Relaxed structures: HfGeSeTe3

Hydrostatic pressure was applied to HfGeSeTe3. The atoms and the lattice relaxed at each pressure.

HfGeSeTe3 (Cmc21), at 2 GPa, relaxed in r2SCAN+D3(BJ) (VASP):
{"group": "Cmc2_1", "cell": {"a": 3.893, "b": 15.922, "c": 10.412}, "sites": [["Ge", "4a", 0, 0.2742, 0.8092], ["Hf", "4a", 0, 0.1528, 0.0008], ["Se", "4a", 0, 0.237, 0.5773], ["Te", "4a", 0, 0.1155, 0.2819], ["Te", "4a", 0, 0.3952, 0.2988], ["Te", "4a", 0, 0.4844, 0.5244]]}

HfGeSeTe3 (Cmc21), at 2 GPa, relaxed in rev-vdW-DF2 (VASP):
{"group": "Cmc2_1", "cell": {"a": 3.897, "b": 15.798, "c": 10.443}, "sites": [["Ge", "4a", 0, 0.2743, 0.8104], ["Hf", "4a", 0, 0.1512, 0.0017], ["Se", "4a", 0, 0.2361, 0.5755], ["Te", "4a", 0, 0.1127, 0.2815], ["Te", "4a", 0, 0.3953, 0.2977], ["Te", "4a", 0, 0.4877, 0.5257]]}

HfGeSeTe3 (Cmc21), at 4 GPa, relaxed in r2SCAN+D3(BJ) (VASP):
{"group": "Cmc2_1", "cell": {"a": 3.861, "b": 15.423, "c": 10.359}, "sites": [["Ge", "4a", 0, 0.2735, 0.8085], ["Hf", "4a", 0, 0.1512, 0.0015], ["Se", "4a", 0, 0.234, 0.5766], ["Te", "4a", 0, 0.1133, 0.281], ["Te", "4a", 0, 0.3972, 0.299], ["Te", "4a", 0, 0.4901, 0.5259]]}

HfGeSeTe3 (Cmc21), at 4 GPa, relaxed in rev-vdW-DF2 (VASP):
{"group": "Cmc2_1", "cell": {"a": 3.862, "b": 15.323, "c": 10.39}, "sites": [["Ge", "4a", 0, 0.274, 0.81], ["Hf", "4a", 0, 0.15, 0.0024], ["Se", "4a", 0, 0.2329, 0.575], ["Te", "4a", 0, 0.1101, 0.2807], ["Te", "4a", 0, 0.3967, 0.2978], ["Te", "4a", 0, 0.4929, 0.5267]]}

HfGeSeTe3 (Cmc21), at 6 GPa, relaxed in r2SCAN+D3(BJ) (VASP):
{"group": "Cmc2_1", "cell": {"a": 3.832, "b": 15.077, "c": 10.304}, "sites": [["Ge", "4a", 0, 0.2732, 0.8083], ["Hf", "4a", 0, 0.1502, 0.0021], ["Se", "4a", 0, 0.2316, 0.5761], ["Te", "4a", 0, 0.1115, 0.2806], ["Te", "4a", 0, 0.3982, 0.2988], ["Te", "4a", 0, 0.494, 0.5267]]}

HfGeSeTe3 (Cmc21), at 6 GPa, relaxed in rev-vdW-DF2 (VASP):
{"group": "Cmc2_1", "cell": {"a": 3.83, "b": 14.985, "c": 10.338}, "sites": [["Ge", "4a", 0, 0.2739, 0.8097], ["Hf", "4a", 0, 0.1492, 0.0029], ["Se", "4a", 0, 0.2304, 0.5746], ["Te", "4a", 0, 0.1081, 0.2801], ["Te", "4a", 0, 0.3973, 0.2977], ["Te", "4a", 0, 0.4967, 0.5275]]}
